Crystal record: Y5AgIn4 (P4/mmm)

The starting structure is a calculated one from the Alexandria database (agm003640003).

Structure relaxed by r2SCAN in the program VASP. Also run on that structure: the hybrid HSE06 (VASP). Relaxed separately: PBEsol (GPAW) and the machine-learned potential PET-OMat-S.

Computing times, on virtual CPUs of a shared Intel Xeon server
Method | k-points | One run
r2SCAN (VASP) | 9×9×2 | not given
r2SCAN (GPAW) | 9×9×2 | 3.2 min on 8 CPUs
PBEsol (GPAW) | 9×9×2 | 2.1 min on 4 CPUs
OFR2 (VASP) | 9×9×2 | not given
TPSS (VASP) | 9×9×2 | not given
HSE06 (VASP) | 8×8×2 | not given
PET-OMat-S | n/a | under 1 s on 1 CPU
One run is the wall time to compute the 10-atom cell from scratch, at fixed geometry with those k-points, plus any analysis of its bands, orbitals and charges, which differs between methods. HSE06 (VASP) takes its exact exchange from every second k-point along each axis.

HSE06 tends to make a metal's bands too wide and its moments too large, so a GGA is often nearer to measurement. The density of states is a broadened average over interpolated bands, and can be 20% or more from the value at the Fermi level itself.

Property | Method and value
Formation energy (eV/atom) | r2SCAN gives −0.575, PBEsol gives −0.529, PET-OMat-S gives −0.483
Volume per atom (Å³) | r2SCAN gives 25.95, PBEsol gives 24.83, PET-OMat-S gives 26.15
Bulk modulus (GPa) | PET-OMat-S gives 58
Density of states at E_F (states/eV per atom) | r2SCAN gives 0.61, HSE06 gives 0.35, PBEsol gives 0.70

It has no band gap in r2SCAN, and the states at the Fermi level are mainly Y d. It has none in HSE06 either.

At 0 K, PET-OMat-S finds no imaginary vibration in a supercell of 40 atoms.

{"space_group": "P4/mmm (No. 123)", "abc_angstrom": [3.585, 3.585, 20.185], "angles": [90, 90, 90], "sites": [["Y", "1a", 0, 0, 0], ["Y", "2g", 0, 0, 0.2057], ["Y", "2g", 0, 0, 0.4098], ["Ag", "1d", 0.5, 0.5, 0.5], ["In", "2h", 0.5, 0.5, 0.1031], ["In", "2h", 0.5, 0.5, 0.309]]}